MnRu2Co (P3m1)

This crystal was derived from MnFe2Co (P3m1; itself made from MnFe3 by substitution) by replacing Fe by Ru.

How was it computed?
VASP relaxed the cell in PBEsol, with PBE PAW potentials (Mn_pv, Co, Ru_pv), a 500 eV cutoff, Gaussian smearing of 0.1 eV. That geometry also served for r2SCAN (GPAW). A copy was also relaxed with the machine-learned potential PET-OMat-S.

Computing times, on virtual CPUs of a shared server
Method | k-points | One run
PBEsol (VASP) | 17×17×5 | not given
r2SCAN (GPAW) | 17×17×5 | 4.1 min on 8 CPUs
PET-OMat-S | n/a | 2.6 s on 1 CPU
One run is the wall time to compute the 4-atom cell from scratch, at fixed geometry with those k-points, plus any analysis of its bands, orbitals and charges, which differs between methods.

The formation energy's elemental references include antiferromagnetic fcc Mn. The Fermi velocity is from interpolated bands, which at times puts it 10 to 20% too low. The density of states is a broadened average over interpolated bands, and can be 20% or more from the value at the Fermi level itself. Bulk MnRu2Co was computed with parallel spins. At its relaxed geometry under PBEsol, the lower of two antiparallel starts ends within 15 meV per magnetic atom, so the true order is left open.

Where are the atoms?
The crystal is trigonal (P3m1). Its primitive cell in extended XYZ format, in Å:
4
Lattice="2.6068 0 0 -1.3034 2.2576 0 0 0 8.08" pbc="T T T"
Mn 0 0 0.064
Ru 0 0 3.972
Ru 1.303 0.753 6.151
Co 1.303 0.753 1.933

What is known of its stability?
At 0 K, PET-OMat-S finds no imaginary vibration in a supercell of 64 atoms. In PBEsol it is unstable against its elements.

What does the calculation predict?
Property | Method and value
Formation energy (eV/atom) | PBEsol gives 0.079, PET-OMat-S gives 0.090
Spin moment per atom (μB) | PBEsol gives 0.12, r2SCAN gives 0.99
Volume per atom (Å³) | PBEsol gives 11.89, PET-OMat-S gives 12.27
Bulk modulus (GPa) | PET-OMat-S gives 254
Density of states at E_F (states/eV per atom) | PBEsol gives 1.19, r2SCAN gives 0.92
Mean Fermi velocity (10⁵ m/s) | PBEsol gives 3.3, r2SCAN gives 3.6

It has no band gap in PBEsol, and the states at the Fermi level are mainly Ru d, Co d and Mn d.